Trigonal PdNiIn2 from first principles

This crystal was built from AgCuIn2 (P3m1; itself made from Ag by substitution) by replacing Cu by Ni, then replacing Ag by Pd.

How was it computed?
We optimised the atoms and lattice with plane-wave PBEsol in VASP, keeping the symmetry. For comparison we relaxed it with the machine-learned potential PET-OMat-S and rSCAN (VASP).

Computing times, on virtual CPUs of a shared Intel Xeon server
Method | k-points | One run
PBEsol (VASP) | 14×14×4 | 71 s on 1 CPU
rSCAN (VASP) | 14×14×4 | 2.1 min on 4 CPUs
PET-OMat-S | n/a | under 1 s on 1 CPU
One run is the wall time to compute the 4-atom cell from scratch, at fixed geometry with those k-points, plus any analysis of its bands, orbitals and charges, which differs between methods.

A machine-learned potential finds that this structure, once disturbed, distorts and gains at least 222 meV per atom. In a related crystal, the mean Fermi velocity still moved on a denser k-mesh. The properties listed below are for a state with no moment on Ni. The Fermi velocity is from interpolated bands, which at times puts it 10 to 20% too low. The density of states is a broadened average over interpolated bands, and can be 20% or more from the value at the Fermi level itself.

What does the calculation predict?
Property | Method and value
Formation energy (eV/atom) | PBEsol gives 0.070, PET-OMat-S gives 0.057
Volume per atom (Å³) | PBEsol gives 17.83, PET-OMat-S gives 19.31, rSCAN gives 18.31
Density of states at E_F (states/eV per atom) | PBEsol gives 0.66, rSCAN gives 0.60
Mean Fermi velocity (10⁵ m/s) | PBEsol gives 3.7, rSCAN gives 3.9

It has no band gap in PBEsol, and the states at the Fermi level are mainly Ni d and Pd d.

What is known of its stability?
At 0 K, PET-OMat-S finds it unstable against strain. In PBEsol it is unstable against its elements.

Where are the atoms?
The crystal is trigonal (P3m1). Its primitive cell in fractional coordinates:
a, b, c = 3.142, 3.142, 8.343 Å; α, β, γ = 90°, 90°, 120°
Ni 0 0 0.9904
Pd 0.6667 0.3333 0.7713
In 0 0 0.5291
In 0.3333 0.6667 0.2092